Relaxed structures: TiO2

A uniaxial stress strained TiO2 along [100]. Positive strain is tensile. The atoms and the rest of the lattice relaxed, so that the only stress is the imposed one.

TiO2 (I41/amd), relaxed in optB88-vdW (VASP):
{"group": "I4_1/amd", "origin": 2, "cell": {"a": 3.805, "c": 9.607}, "sites": [["O", "8e", 0, 0.25, 0.0831], ["Ti", "4a", 0, 0.25, 0.875]]}

TiO2 (I41/amd), relaxed in LAK (VASP):
{"group": "I4_1/amd", "origin": 2, "cell": {"a": 3.805, "c": 9.727}, "sites": [["O", "8e", 0, 0.25, 0.0811], ["Ti", "4a", 0, 0.25, 0.875]]}

TiO2 (I41/amd), relaxed in MS0 (VASP):
{"group": "I4_1/amd", "origin": 2, "cell": {"a": 3.802, "c": 9.583}, "sites": [["O", "8e", 0, 0.25, 0.0824], ["Ti", "4a", 0, 0.25, 0.875]]}

TiO2 (I41/amd), -0.5% uniaxial strain along [100], relaxed in HSE06 (VASP):
{"group": "Imma", "cell": {"a": 3.744, "b": 3.766, "c": 9.628}, "sites": [["O", "4e", 0, 0.25, 0.4193], ["O", "4e", 0, 0.25, 0.8309], ["Ti", "4e", 0, 0.25, 0.6244]]}

TiO2 (I41/amd), -0.5% uniaxial strain along [100], relaxed in PBEsol (GPAW):
{"group": "Imma", "cell": {"a": 3.76, "b": 3.782, "c": 9.594}, "sites": [["O", "4e", 0, 0.25, 0.0822], ["O", "4e", 0, 0.25, 0.6678], ["Ti", "4e", 0, 0.25, 0.8756]]}

TiO2 (I41/amd), -0.5% uniaxial strain along [100], relaxed in r2SCAN (VASP):
{"group": "Imma", "cell": {"a": 3.767, "b": 3.789, "c": 9.62}, "sites": [["O", "4e", 0, 0.25, 0.4181], ["O", "4e", 0, 0.25, 0.832], ["Ti", "4e", 0, 0.25, 0.6244]]}

TiO2 (I41/amd), -0.5% uniaxial strain along [100], relaxed in LAK (VASP):
{"group": "Imma", "cell": {"a": 3.786, "b": 3.807, "c": 9.756}, "sites": [["O", "4e", 0, 0.25, 0.4193], ["O", "4e", 0, 0.25, 0.8308], ["Ti", "4e", 0, 0.25, 0.6246]]}

TiO2 (I41/amd), -0.5% uniaxial strain along [100], relaxed in MS0 (VASP):
{"group": "Imma", "cell": {"a": 3.784, "b": 3.805, "c": 9.612}, "sites": [["O", "4e", 0, 0.25, 0.4179], ["O", "4e", 0, 0.25, 0.832], ["Ti", "4e", 0, 0.25, 0.6245]]}

TiO2 (I41/amd), -1% uniaxial strain along [100], relaxed in HSE06 (VASP):
{"group": "Imma", "cell": {"a": 3.725, "b": 3.77, "c": 9.658}, "sites": [["O", "4e", 0, 0.25, 0.4197], ["O", "4e", 0, 0.25, 0.8306], ["Ti", "4e", 0, 0.25, 0.6238]]}

TiO2 (I41/amd), -1% uniaxial strain along [100], relaxed in PBEsol (GPAW):
{"group": "Imma", "cell": {"a": 3.741, "b": 3.785, "c": 9.628}, "sites": [["O", "4e", 0, 0.25, 0.0818], ["O", "4e", 0, 0.25, 0.6682], ["Ti", "4e", 0, 0.25, 0.8762]]}

TiO2 (I41/amd), -1% uniaxial strain along [100], relaxed in r2SCAN (VASP):
{"group": "Imma", "cell": {"a": 3.748, "b": 3.792, "c": 9.651}, "sites": [["O", "4e", 0, 0.25, 0.4185], ["O", "4e", 0, 0.25, 0.8317], ["Ti", "4e", 0, 0.25, 0.6239]]}

TiO2 (I41/amd), -1% uniaxial strain along [100], relaxed in LAK (VASP):
{"group": "Imma", "cell": {"a": 3.767, "b": 3.809, "c": 9.783}, "sites": [["O", "4e", 0, 0.25, 0.4196], ["O", "4e", 0, 0.25, 0.8305], ["Ti", "4e", 0, 0.25, 0.6241]]}

TiO2 (I41/amd), -1% uniaxial strain along [100], relaxed in MS0 (VASP):
{"group": "Imma", "cell": {"a": 3.765, "b": 3.807, "c": 9.643}, "sites": [["O", "4e", 0, 0.25, 0.4183], ["O", "4e", 0, 0.25, 0.8316], ["Ti", "4e", 0, 0.25, 0.6239]]}

TiO2 (I41/amd), -1.5% uniaxial strain along [100], relaxed in HSE06 (VASP):
{"group": "Imma", "cell": {"a": 3.706, "b": 3.773, "c": 9.69}, "sites": [["O", "4e", 0, 0.25, 0.4201], ["O", "4e", 0, 0.25, 0.8302], ["Ti", "4e", 0, 0.25, 0.6232]]}

TiO2 (I41/amd), -1.5% uniaxial strain along [100], relaxed in PBEsol (GPAW):
{"group": "Imma", "cell": {"a": 3.722, "b": 3.788, "c": 9.663}, "sites": [["O", "4e", 0, 0.25, 0.4187], ["O", "4e", 0, 0.25, 0.8313], ["Ti", "4e", 0, 0.25, 0.6231]]}

TiO2 (I41/amd), -1.5% uniaxial strain along [100], relaxed in r2SCAN (VASP):
{"group": "Imma", "cell": {"a": 3.73, "b": 3.795, "c": 9.683}, "sites": [["O", "4e", 0, 0.25, 0.0811], ["O", "4e", 0, 0.25, 0.6687], ["Ti", "4e", 0, 0.25, 0.8767]]}

TiO2 (I41/amd), -1.5% uniaxial strain along [100], relaxed in optB88-vdW (VASP):
{"group": "Imma", "cell": {"a": 3.748, "b": 3.814, "c": 9.707}, "sites": [["O", "4e", 0, 0.25, 0.4182], ["O", "4e", 0, 0.25, 0.8318], ["Ti", "4e", 0, 0.25, 0.6232]]}

TiO2 (I41/amd), -1.5% uniaxial strain along [100], relaxed in LAK (VASP):
{"group": "Imma", "cell": {"a": 3.748, "b": 3.812, "c": 9.812}, "sites": [["O", "4e", 0, 0.25, 0.42], ["O", "4e", 0, 0.25, 0.8301], ["Ti", "4e", 0, 0.25, 0.6236]]}

TiO2 (I41/amd), -1.5% uniaxial strain along [100], relaxed in MS0 (VASP):
{"group": "Imma", "cell": {"a": 3.746, "b": 3.809, "c": 9.674}, "sites": [["O", "4e", 0, 0.25, 0.0813], ["O", "4e", 0, 0.25, 0.6688], ["Ti", "4e", 0, 0.25, 0.8766]]}

TiO2 (I41/amd), -1.5% uniaxial strain along [100], other dimensions held, relaxed in HSE06 (VASP):
{"group": "Imma", "cell": {"a": 3.706, "b": 3.763, "c": 9.6}, "sites": [["O", "4e", 0, 0.25, 0.419], ["O", "4e", 0, 0.25, 0.8312], ["Ti", "4e", 0, 0.25, 0.6235]]}

TiO2 (I41/amd), -1.5% uniaxial strain along [100], other dimensions held, relaxed in PBEsol (GPAW):
{"group": "Imma", "cell": {"a": 3.722, "b": 3.779, "c": 9.562}, "sites": [["O", "4e", 0, 0.25, 0.4173], ["O", "4e", 0, 0.25, 0.8325], ["Ti", "4e", 0, 0.25, 0.6234]]}

TiO2 (I41/amd), -1.5% uniaxial strain along [100], other dimensions held, relaxed in r2SCAN (VASP):
{"group": "Imma", "cell": {"a": 3.73, "b": 3.786, "c": 9.591}, "sites": [["O", "4e", 0, 0.25, 0.0823], ["O", "4e", 0, 0.25, 0.6677], ["Ti", "4e", 0, 0.25, 0.8765]]}

TiO2 (I41/amd), -1.5% uniaxial strain along [100], other dimensions held, relaxed in LAK (VASP):
{"group": "Imma", "cell": {"a": 3.748, "b": 3.805, "c": 9.729}, "sites": [["O", "4e", 0, 0.25, 0.419], ["O", "4e", 0, 0.25, 0.831], ["Ti", "4e", 0, 0.25, 0.6237]]}

TiO2 (I41/amd), -1.5% uniaxial strain along [100], other dimensions held, relaxed in MS0 (VASP):
{"group": "Imma", "cell": {"a": 3.746, "b": 3.803, "c": 9.583}, "sites": [["O", "4e", 0, 0.25, 0.4176], ["O", "4e", 0, 0.25, 0.8323], ["Ti", "4e", 0, 0.25, 0.6235]]}
